Crystal record: La4IrZn3 (P4/mmm)

This crystal was built from Sc4IrZn3 (P4/mmm) by replacing Sc by La.

Our DFT code relaxed the cell in r2SCAN, with our DFT code's soft PAW datasets, plane waves to 500 eV, Gaussian smearing of 0.1 eV. A copy was also relaxed with the hybrid HSE06 (our DFT code), PBEsol (our DFT code) and the machine-learned potential PET-OMat-S.

Computing times, on virtual CPUs of a shared AMD EPYC server
Method | k-points | One run
r2SCAN (our DFT code) | 8×8×6 | 70 s on 1 CPU
PBEsol (our DFT code) | 8×8×6 | 51 s on 1 CPU
r2SCAN+SOC (our DFT code) | 8×8×6 | 92 s on 2 CPUs
HSE06 (our DFT code) | 7×7×5 | 45 s on 8 CPUs
PET-OMat-S | n/a | under 1 s on 1 CPU
One run is the wall time to compute the 8-atom cell from scratch, at fixed geometry with those k-points, plus any analysis of its bands, orbitals and charges, which differs between methods.

HSE06 tends to make a metal's bands too wide and its moments too large, so a GGA is often nearer to measurement. The density of states is a broadened average over interpolated bands, and can be 20% or more from the value at the Fermi level itself.

The crystal is tetragonal (P4/mmm). Its primitive cell in extended XYZ format, in Å:
8
Lattice="5.2251 0 0 0 5.2251 0 0 0 7.4518" pbc="T T T"
La 0 2.613 1.78
La 0 2.613 5.672
La 2.613 0 1.78
La 2.613 0 5.672
Zn 0 0 3.726
Zn 2.613 2.613 0
Zn 2.613 2.613 3.726
Ir 0 0 0

Property | Method and value
Formation energy (eV/atom) | r2SCAN gives −0.427, HSE06 gives −0.433, PBEsol gives −0.346, PET-OMat-S gives −0.410
Volume per atom (Å³) | r2SCAN gives 25.43, HSE06 gives 25.73, PBEsol gives 24.28, PET-OMat-S gives 25.74
Bulk modulus (GPa) | HSE06 gives 59, PBEsol gives 64, PET-OMat-S gives 55
Density of states at E_F (states/eV per atom) | r2SCAN gives 0.72, HSE06 gives 0.57, PBEsol gives 0.82
Shear modulus (GPa) | HSE06 gives 25, PBEsol gives 22, PET-OMat-S gives 18
Debye temperature from elasticity (K) | HSE06 gives 203, PBEsol gives 189, PET-OMat-S gives 176

It has no band gap in r2SCAN, and the states at the Fermi level are mainly La d. It has none in HSE06 either. r2SCAN in the program GPAW has no result, as it didn't converge within the allowed steps.

At 0 K, PBEsol finds it unstable, with imaginary vibration at the zone centre (down to 28i cm⁻¹).